Relaxed structures: Ta2MoSi6

Films of Ta2MoSi6 with (001) faces were cut to different thicknesses. Each has the bulk's composition, and bare surfaces. Indices refer to the conventional cell of the ordered crystal (C222). On the hexagonal axes of the simpler crystal in which Mo and Ta aren't told apart, (001) is of the type {0001}. The in-plane lattice was held at the bulk's, and all atoms relaxed.

Ta2MoSi6 (C222), relaxed in PBEsol (Quantum ESPRESSO):
{"group": "C222", "cell": {"a": 4.69, "b": 8.21, "c": 6.522}, "sites": [["Mo", "2c", 0, 0.5, 0.5], ["Si", "4h", 0, 0.161, 0.5], ["Si", "8l", 0.2418, 0.0783, 0.1692], ["Ta", "4k", 0.25, 0.25, 0.8355]]}

The (001) surface of Ta2MoSi6 (C222), 6.5 Å film, relaxed in PBEsol (Quantum ESPRESSO):
9
Lattice="4.7275 0 0 -2.3266 4.0724 0 0 0 17.378" pbc="T T F"
Si 3.528 0.735 6.466
Si -1.128 3.337 6.466
Ta 1.2 2.036 6.573
Si 1.139 0.651 8.689
Mo -1.163 2.036 8.689
Si 1.261 3.422 8.689
Ta 2.364 0 10.804
Si -0.025 1.406 10.912
Si 2.425 2.666 10.912

The (001) surface of Ta2MoSi6 (C222), 13.1 Å film, relaxed in PBEsol (Quantum ESPRESSO):
18
Lattice="4.7275 0 0 -2.3266 4.0724 0 0 0 23.9036" pbc="T T F"
Si 3.539 0.747 6.48
Si -1.138 3.325 6.48
Ta 1.2 2.036 6.563
Si 1.138 0.647 8.662
Mo -1.163 2.036 8.744
Si 1.263 3.425 8.662
Si 0.011 1.297 10.845
Si 2.39 2.775 10.845
Ta 2.364 0 10.873
Ta 1.2 2.036 13.03
Si 3.605 0.65 13.059
Si -1.204 3.423 13.059
Si 1.136 0.652 15.241
Mo -1.163 2.036 15.159
Si 1.265 3.421 15.241
Ta 2.364 0 17.341
Si -0.04 1.403 17.424
Si 2.441 2.669 17.424

The (001) surface of Ta2MoSi6 (C222), 19.6 Å film, relaxed in PBEsol (Quantum ESPRESSO):
27
Lattice="4.7275 0 0 -2.3266 4.0724 0 0 0 30.4292" pbc="T T F"
Si 3.539 0.745 6.48
Si -1.138 3.328 6.48
Ta 1.2 2.036 6.565
Si 1.139 0.648 8.664
Mo -1.163 2.036 8.748
Si 1.262 3.425 8.664
Si 0.015 1.296 10.84
Si 2.386 2.776 10.84
Ta 2.364 0 10.878
Ta 1.2 2.036 13.024
Si 3.608 0.672 13.053
Si -1.207 3.4 13.053
Si 1.149 0.656 15.215
Mo -1.163 2.036 15.215
Si 1.252 3.416 15.215
Ta 2.364 0 17.405
Si -0.01 1.306 17.376
Si 2.411 2.767 17.376
Si 3.604 0.646 19.589
Ta 1.2 2.036 19.552
Si -1.203 3.427 19.589
Mo -1.163 2.036 21.682
Si 1.136 0.652 21.765
Si 1.264 3.42 21.765
Ta 2.364 0 23.864
Si -0.038 1.402 23.95
Si 2.439 2.67 23.95
